Relaxed structures: Pt7PdGeSi7

Biaxial strain was applied to Pt7PdGeSi7 in the (001) plane. Positive strain is tensile. Indices refer to the conventional cell of the ordered crystal (Pm). The atoms and the rest of the lattice relaxed, so that the only stress is the imposed one.

Pt7PdGeSi7 (Pm), +1% biaxial strain in the (001) plane, relaxed in PBEsol:
{"group": "Pm", "cell": {"a": 5.656, "b": 3.629, "c": 11.819, "beta": 90.05}, "sites": [["Ge", "1a", 0.1815, 0, 0.2947], ["Pd", "1b", 0.9952, 0.5, 0.4102], ["Pt", "1a", 0.4959, 0, 0.6543], ["Pt", "1a", 0.5024, 0, 0.1496], ["Pt", "1a", 0.9954, 0, 0.5979], ["Pt", "1a", 0.9958, 0, 0.0917], ["Pt", "1b", 0.0052, 0.5, 0.9015], ["Pt", "1b", 0.5042, 0.5, 0.8464], ["Pt", "1b", 0.5098, 0.5, 0.3487], ["Si", "1a", 0.178, 0, 0.7918], ["Si", "1a", 0.6772, 0, 0.4594], ["Si", "1a", 0.6785, 0, 0.9559], ["Si", "1b", 0.3194, 0.5, 0.042], ["Si", "1b", 0.3208, 0.5, 0.5425], ["Si", "1b", 0.8203, 0.5, 0.2061], ["Si", "1b", 0.8205, 0.5, 0.7072]]}

Pt7PdGeSi7 (Pm), +2% biaxial strain in the (001) plane, relaxed in PBEsol:
{"group": "Pm", "cell": {"a": 5.712, "b": 3.665, "c": 11.703, "beta": 90.08}, "sites": [["Ge", "1a", 0.1828, 0, 0.2959], ["Pd", "1b", 0.9956, 0.5, 0.4099], ["Pt", "1a", 0.4939, 0, 0.6541], ["Pt", "1a", 0.5013, 0, 0.1495], ["Pt", "1a", 0.9931, 0, 0.5979], ["Pt", "1a", 0.9939, 0, 0.0921], ["Pt", "1b", 0.0074, 0.5, 0.9015], ["Pt", "1b", 0.5062, 0.5, 0.8464], ["Pt", "1b", 0.511, 0.5, 0.3486], ["Si", "1a", 0.1778, 0, 0.7926], ["Si", "1a", 0.6764, 0, 0.4586], ["Si", "1a", 0.6786, 0, 0.9551], ["Si", "1b", 0.3201, 0.5, 0.0428], ["Si", "1b", 0.3205, 0.5, 0.5431], ["Si", "1b", 0.8205, 0.5, 0.2052], ["Si", "1b", 0.8208, 0.5, 0.7064]]}

Pt7PdGeSi7 (Pm), +3% biaxial strain in the (001) plane, relaxed in PBEsol:
{"group": "Pm", "cell": {"a": 5.769, "b": 3.701, "c": 11.591, "beta": 90.12}, "sites": [["Ge", "1a", 0.1839, 0, 0.2971], ["Pd", "1b", 0.9962, 0.5, 0.4099], ["Pt", "1a", 0.4915, 0, 0.654], ["Pt", "1a", 0.4998, 0, 0.1494], ["Pt", "1a", 0.9904, 0, 0.598], ["Pt", "1a", 0.9917, 0, 0.0925], ["Pt", "1b", 0.0099, 0.5, 0.9017], ["Pt", "1b", 0.5086, 0.5, 0.8463], ["Pt", "1b", 0.5124, 0.5, 0.3483], ["Si", "1a", 0.1775, 0, 0.7935], ["Si", "1a", 0.6755, 0, 0.4578], ["Si", "1a", 0.6784, 0, 0.9542], ["Si", "1b", 0.3205, 0.5, 0.5437], ["Si", "1b", 0.3212, 0.5, 0.0436], ["Si", "1b", 0.8209, 0.5, 0.2043], ["Si", "1b", 0.8214, 0.5, 0.7057]]}

Pt7PdGeSi7 (Pm), +3% biaxial strain in the (001) plane, other dimensions held, relaxed in PBEsol:
{"group": "Pm", "cell": {"a": 5.769, "b": 3.701, "c": 11.939, "beta": 90.02}, "sites": [["Ge", "1a", 0.1853, 0, 0.2952], ["Pd", "1b", 0.0006, 0.5, 0.4103], ["Pt", "1a", 0.4891, 0, 0.6534], ["Pt", "1a", 0.4964, 0, 0.1478], ["Pt", "1a", 0.9879, 0, 0.5993], ["Pt", "1a", 0.9887, 0, 0.0924], ["Pt", "1b", 0.0125, 0.5, 0.9007], ["Pt", "1b", 0.5113, 0.5, 0.847], ["Pt", "1b", 0.5161, 0.5, 0.3497], ["Si", "1a", 0.179, 0, 0.7919], ["Si", "1a", 0.6783, 0, 0.4595], ["Si", "1a", 0.68, 0, 0.9553], ["Si", "1b", 0.3179, 0.5, 0.0419], ["Si", "1b", 0.3197, 0.5, 0.543], ["Si", "1b", 0.8175, 0.5, 0.205], ["Si", "1b", 0.8197, 0.5, 0.7074]]}
